Relaxed structures: TiAgF6

Biaxial strain was applied to TiAgF6 in the (001) plane. Positive strain is tensile. The atoms and the rest of the lattice relaxed, so that the only stress is the imposed one.

TiAgF6 (P-1), +0.5% biaxial strain in the (001) plane, spin-polarized, relaxed in r2SCAN:
{"group": "P-1", "cell": {"a": 5.096, "b": 5.225, "c": 5.496, "alpha": 114.83, "beta": 90.75, "gamma": 119.15}, "sites": [["Ag", "1a", 0, 0, 0], ["F", "2i", 0.1465, 0.5825, 0.2878], ["F", "2i", 0.2719, 0.1339, 0.7371], ["F", "2i", 0.4053, 0.149, 0.2702], ["Ti", "1f", 0.5, 0, 0.5]]}

TiAgF6 (P-1), +0.5% biaxial strain in the (001) plane, spin-polarized, relaxed in PBEsol:
{"group": "P-1", "cell": {"a": 5.2, "b": 5.402, "c": 5.508, "alpha": 116.59, "beta": 90.28, "gamma": 118.2}, "sites": [["Ag", "1a", 0, 0, 0], ["F", "2i", 0.1702, 0.5853, 0.2899], ["F", "2i", 0.2706, 0.1221, 0.7423], ["F", "2i", 0.3833, 0.1258, 0.2687], ["Ti", "1f", 0.5, 0, 0.5]]}

TiAgF6 (P-1), +0.5% biaxial strain in the (001) plane, spin-polarized, relaxed in HSE06:
{"group": "P-1", "cell": {"a": 5.403, "b": 5.563, "c": 5.639, "alpha": 117.57, "beta": 118.48, "gamma": 90.06}, "sites": [["Ag", "1a", 0, 0, 0], ["F", "2i", 0.2042, 0.2909, 0.5837], ["F", "2i", 0.2664, 0.7383, 0.0867], ["F", "2i", 0.3496, 0.2642, 0.086], ["Ti", "1e", 0.5, 0.5, 0]]}

TiAgF6 (P-1), +0.5% biaxial strain in the (001) plane, spin-polarized, relaxed in HISS:
{"group": "P-1", "cell": {"a": 5.492, "b": 5.569, "c": 5.698, "alpha": 118.19, "beta": 118.72, "gamma": 90.01}, "sites": [["Ag", "1a", 0, 0, 0], ["F", "2i", 0.1998, 0.2646, 0.936], ["F", "2i", 0.2668, 0.7385, 0.938], ["F", "2i", 0.3536, 0.2881, 0.5766], ["Ti", "1e", 0.5, 0.5, 0]]}

TiAgF6 (P-1), +1% biaxial strain in the (001) plane, spin-polarized, relaxed in r2SCAN:
{"group": "P-1", "cell": {"a": 5.121, "b": 5.251, "c": 5.489, "alpha": 115.06, "beta": 90.69, "gamma": 119.15}, "sites": [["Ag", "1a", 0, 0, 0], ["F", "2i", 0.1489, 0.5823, 0.2877], ["F", "2i", 0.2722, 0.1327, 0.7376], ["F", "2i", 0.4029, 0.1458, 0.2695], ["Ti", "1f", 0.5, 0, 0.5]]}

TiAgF6 (P-1), +1% biaxial strain in the (001) plane, spin-polarized, relaxed in PBEsol:
{"group": "P-1", "cell": {"a": 5.226, "b": 5.429, "c": 5.505, "alpha": 116.85, "beta": 90.21, "gamma": 118.2}, "sites": [["Ag", "1a", 0, 0, 0], ["F", "2i", 0.1728, 0.585, 0.29], ["F", "2i", 0.2715, 0.1209, 0.7433], ["F", "2i", 0.3802, 0.1221, 0.2681], ["Ti", "1f", 0.5, 0, 0.5]]}

TiAgF6 (P-1), +1% biaxial strain in the (001) plane, spin-polarized, relaxed in HSE06:
{"group": "P-1", "cell": {"a": 5.43, "b": 5.559, "c": 5.667, "alpha": 117.74, "beta": 118.48, "gamma": 90.01}, "sites": [["Ag", "1a", 0, 0, 0], ["F", "2i", 0.2094, 0.291, 0.5832], ["F", "2i", 0.265, 0.737, 0.0827], ["F", "2i", 0.3458, 0.2616, 0.0796], ["Ti", "1e", 0.5, 0.5, 0]]}

TiAgF6 (P-1), +1% biaxial strain in the (001) plane, spin-polarized, relaxed in HISS:
{"group": "P-1", "cell": {"a": 5.519, "b": 5.571, "c": 5.726, "alpha": 118.34, "beta": 118.72, "gamma": 90.06}, "sites": [["Ag", "1a", 0, 0, 0], ["F", "2i", 0.2046, 0.2632, 0.9395], ["F", "2i", 0.2674, 0.7391, 0.9453], ["F", "2i", 0.3478, 0.2892, 0.5763], ["Ti", "1e", 0.5, 0.5, 0]]}

TiAgF6 (P-1), +1.5% biaxial strain in the (001) plane, spin-polarized, relaxed in r2SCAN:
{"group": "P-1", "cell": {"a": 5.146, "b": 5.277, "c": 5.483, "alpha": 115.29, "beta": 90.63, "gamma": 119.15}, "sites": [["Ag", "1a", 0, 0, 0], ["F", "2i", 0.1514, 0.5821, 0.2874], ["F", "2i", 0.2725, 0.1313, 0.7381], ["F", "2i", 0.4004, 0.1426, 0.2689], ["Ti", "1f", 0.5, 0, 0.5]]}

TiAgF6 (P-1), +1.5% biaxial strain in the (001) plane, spin-polarized, relaxed in PBEsol:
{"group": "P-1", "cell": {"a": 5.252, "b": 5.455, "c": 5.501, "alpha": 117.07, "beta": 90.17, "gamma": 118.2}, "sites": [["Ag", "1a", 0, 0, 0], ["F", "2i", 0.1756, 0.5847, 0.2897], ["F", "2i", 0.2717, 0.1191, 0.7439], ["F", "2i", 0.3774, 0.1185, 0.2674], ["Ti", "1f", 0.5, 0, 0.5]]}

TiAgF6 (P-1), +1.5% biaxial strain in the (001) plane, spin-polarized, relaxed in HSE06:
{"group": "P-1", "cell": {"a": 5.457, "b": 5.557, "c": 5.695, "alpha": 62.07, "beta": 61.52, "gamma": 89.97}, "sites": [["Ag", "1a", 0, 0, 0], ["F", "2i", 0.2141, 0.291, 0.4172], ["F", "2i", 0.2644, 0.7366, 0.9208], ["F", "2i", 0.3418, 0.2598, 0.9262], ["Ti", "1e", 0.5, 0.5, 0]]}

TiAgF6 (P-1), +1.5% biaxial strain in the (001) plane, spin-polarized, relaxed in HISS:
{"group": "P-1", "cell": {"a": 5.547, "b": 5.571, "c": 5.755, "alpha": 118.51, "beta": 118.72, "gamma": 90.07}, "sites": [["Ag", "1a", 0, 0, 0], ["F", "2i", 0.2095, 0.2632, 0.9446], ["F", "2i", 0.2682, 0.74, 0.9515], ["F", "2i", 0.3417, 0.2888, 0.576], ["Ti", "1e", 0.5, 0.5, 0]]}

TiAgF6 (P-1), +1.5% biaxial strain in the (001) plane, other dimensions held, spin-polarized, relaxed in r2SCAN:
{"group": "P-1", "cell": {"a": 5.146, "b": 5.277, "c": 5.522, "alpha": 114.89, "beta": 90.8, "gamma": 119.15}, "sites": [["Ag", "1a", 0, 0, 0], ["F", "2i", 0.1542, 0.5821, 0.2882], ["F", "2i", 0.2703, 0.1249, 0.736], ["F", "2i", 0.3979, 0.1427, 0.2706], ["Ti", "1f", 0.5, 0, 0.5]]}

TiAgF6 (P-1), +1.5% biaxial strain in the (001) plane, other dimensions held, spin-polarized, relaxed in PBEsol:
{"group": "P-1", "cell": {"a": 5.252, "b": 5.455, "c": 5.534, "alpha": 116.71, "beta": 90.31, "gamma": 118.2}, "sites": [["Ag", "1a", 0, 0, 0], ["F", "2i", 0.1784, 0.5849, 0.2904], ["F", "2i", 0.27, 0.1134, 0.7419], ["F", "2i", 0.375, 0.1186, 0.2692], ["Ti", "1f", 0.5, 0, 0.5]]}

TiAgF6 (P-1), +1.5% biaxial strain in the (001) plane, other dimensions held, spin-polarized, relaxed in HSE06:
{"group": "P-1", "cell": {"a": 5.457, "b": 5.586, "c": 5.695, "alpha": 117.69, "beta": 118.48, "gamma": 90.11}, "sites": [["Ag", "1a", 0, 0, 0], ["F", "2i", 0.2175, 0.2902, 0.5826], ["F", "2i", 0.2621, 0.7341, 0.0723], ["F", "2i", 0.3396, 0.2616, 0.0737], ["Ti", "1e", 0.5, 0.5, 0]]}

TiAgF6 (P-1), +1.5% biaxial strain in the (001) plane, other dimensions held, spin-polarized, relaxed in HISS:
{"group": "P-1", "cell": {"a": 5.547, "b": 5.588, "c": 5.755, "alpha": 61.74, "beta": 61.28, "gamma": 89.92}, "sites": [["Ag", "1a", 0, 0, 0], ["F", "2i", 0.216, 0.2651, 0.047], ["F", "2i", 0.2642, 0.7366, 0.0501], ["F", "2i", 0.3389, 0.2873, 0.4229], ["Ti", "1e", 0.5, 0.5, 0]]}
